Relaxed structures: ScZnInO4

Films of ScZnInO4 with (11-20) faces were cut to different thicknesses. Each has the bulk's composition, and bare surfaces. The in-plane lattice was held at the bulk's, and all atoms relaxed.

The (11-20) surface of ScZnInO4 (R3m), 3.4 Å film, relaxed in PBE (VASP):
14
Lattice="9.1705 0 0 -1.2884 5.8126 0 0 0 14.7187" pbc="T T F"
O 0.84 1.382 6.078
Sc 2.794 2.034 6.48
O 4.862 2.124 6.646
O 2.012 3.814 6.642
O 7.291 4.192 6.64
In -0.261 2.907 7.062
Zn 5.464 3.89 7.151
Zn 6.108 0.984 7.568
In 0.383 0.001 7.656
O 2.657 0.908 8.077
O 7.935 1.286 8.078
O 4.218 5.03 8.072
Sc 2.15 4.94 8.239
O 0.196 4.289 8.641

The (11-20) surface of ScZnInO4 (R3m), 5.2 Å film, relaxed in PBE (VASP):
21
Lattice="9.1705 0 0 -1.2884 5.8126 0 0 0 16.4374" pbc="T T F"
O 0.78 1.379 6.434
Sc 2.847 1.883 6.473
O 2.529 3.751 6.528
O 7.185 4.403 6.542
O 4.908 2.021 6.555
In -0.564 2.91 6.668
Zn 5.34 3.869 6.804
In 0.079 0.02 8.219
O 2.948 0.878 8.219
Zn 5.753 1.22 8.219
O 7.728 1.613 8.219
O 0.252 4.209 8.219
Sc 2.333 4.739 8.219
O 4.508 5.014 8.219
Zn 5.34 3.869 9.633
In -0.564 2.91 9.769
O 4.908 2.021 9.882
O 2.529 3.751 9.91
O 7.185 4.403 9.896
O 0.78 1.379 10.003
Sc 2.847 1.883 9.965

The (11-20) surface of ScZnInO4 (R3m), 6.9 Å film, relaxed in PBE (VASP):
28
Lattice="9.1705 0 0 -1.2884 5.8126 0 0 0 18.1561" pbc="T T F"
O 0.8 1.334 6.429
Sc 2.865 1.856 6.426
O 4.905 2.108 6.513
O 2.381 3.693 6.53
O 7.225 4.379 6.548
In -0.488 2.908 6.819
Zn 5.392 3.903 6.956
In 0.04 0.008 8.066
Zn 5.769 1.23 8.089
O 3.108 0.838 8.153
Sc 2.285 4.69 8.201
O 7.719 1.631 8.271
O 4.43 5.013 8.255
O 0.219 4.191 8.384
O 0.863 1.285 9.772
O 5.074 2.106 9.901
O 7.074 4.538 9.885
Sc 2.929 1.783 9.955
O 2.463 3.744 10.003
In -0.604 2.914 10.09
Zn 5.124 4.136 10.067
Zn 6.036 0.997 11.2
In 0.157 0.002 11.337
O 3.026 0.786 11.626
O 7.869 1.473 11.608
O 4.26 5.014 11.643
O 0.156 4.241 11.727
Sc 2.22 4.763 11.731

The (11-20) surface of ScZnInO4 (R3m), 8.6 Å film, relaxed in PBE (VASP):
35
Lattice="9.1705 0 0 -1.2884 5.8126 0 0 0 19.8748" pbc="T T F"
Sc 2.867 1.841 6.419
O 0.808 1.312 6.476
O 2.368 3.68 6.473
O 4.891 2.106 6.564
O 7.254 4.396 6.57
In -0.469 2.908 6.762
Zn 5.424 3.906 6.914
In 0.057 0.004 8.186
O 3.066 0.808 8.156
Zn 5.754 1.256 8.192
O 7.722 1.652 8.248
Sc 2.303 4.666 8.152
O 4.436 5.033 8.19
O 0.247 4.161 8.355
O 0.818 1.235 9.937
Sc 2.879 1.738 9.937
O 5.031 2.091 9.937
In 8.481 2.896 9.937
O 2.606 3.713 9.937
Zn 5.124 4.162 9.937
O 7.075 4.611 9.937
O 0.247 4.161 11.52
O 7.722 1.652 11.627
In 0.057 0.004 11.689
O 3.066 0.808 11.719
Zn 5.754 1.256 11.682
Sc 2.303 4.666 11.723
O 4.436 5.033 11.685
Zn 5.424 3.906 12.961
In -0.469 2.908 13.113
O 4.891 2.106 13.311
O 7.254 4.396 13.305
O 0.808 1.312 13.399
O 2.368 3.68 13.402
Sc 2.867 1.841 13.455
